Crystal record: VTa4TiC6 (P-3m1)

VTa4TiC6 was derived from VTa4NbC6 (P-3m1; itself made from TaC by substitution) by replacing Nb by Ti.

We optimised the atoms and lattice with plane-wave r2SCAN in our DFT code, keeping the symmetry. For comparison we relaxed it with the hybrid HSE06 (our DFT code), PBEsol (our DFT code) and the machine-learned potential PET-OMAD-S.

Computing times, on virtual CPUs of a shared AMD EPYC server
Method | k-points | One run
r2SCAN (our DFT code) | 13×13×2 | 43 s on 1 CPU
r2SCAN (VASP) | 13×13×2 | not given
PBEsol (our DFT code) | 13×13×2 | 20 s on 1 CPU
MS-PBEl (VASP) | 13×13×2 | not given
r2SCAN+D3(BJ)-ATM (our DFT code) | 13×13×2 | 28 s on 1 CPU
HSE06 (our DFT code) | 12×12×2 | 33 s on 6 CPUs
HISS (our DFT code) | 12×12×2 | 30 s on 6 CPUs
PET-OMAD-S | n/a | under 1 s on 1 CPU
One run is the wall time to compute the 12-atom cell from scratch, at fixed geometry with those k-points, plus any analysis of its bands, orbitals and charges, which differs between methods.

The formation energy's elemental references include diamond-cubic C. HSE06 tends to make a metal's bands too wide and its moments too large, so a GGA is often nearer to measurement. The density of states is a broadened average over interpolated bands, and can be 20% or more from the value at the Fermi level itself.

Property | r2SCAN | HSE06 | PBEsol | PET-OMAD-S
Formation energy (eV/atom) | −0.774 | −0.760 | −0.704 | −0.716
Volume per atom (Å³) | 10.62 | 10.48 | 10.43 | 10.41
Bulk modulus (GPa) | n/a | n/a | 323 | 289
Density of states within 0.4 eV of E_F (states/eV per atom) | 0.34 | 0.29 | 0.35 | n/a
Shear modulus (GPa) | n/a | n/a | 221 | 169
Debye temperature from elasticity (K) | n/a | n/a | 651 | 571

It has no band gap in r2SCAN, and the states at the Fermi level are mainly Ta d and V d. It has none in HSE06 or HISS either.

At 0 K, PET-OMAD-S finds it unstable, with imaginary vibration in a supercell of 48 atoms (down to 25i cm⁻¹).

The crystal is trigonal (P-3m1). Its primitive cell in POSCAR format:
VTa4TiC6
1.0
3.1164 0 0
-1.5582 2.6989 0
0 0 15.1496
C V Ti Ta
6 1 1 4
Direct
0 0 0.2534
0.3333 0.6667 0.423
0.6667 0.3333 0.577
0 0 0.7466
0.3333 0.6667 0.9173
0.6667 0.3333 0.0827
0 0 0.5
0 0 0
0.3333 0.6667 0.1661
0.6667 0.3333 0.3401
0.3333 0.6667 0.6599
0.6667 0.3333 0.8339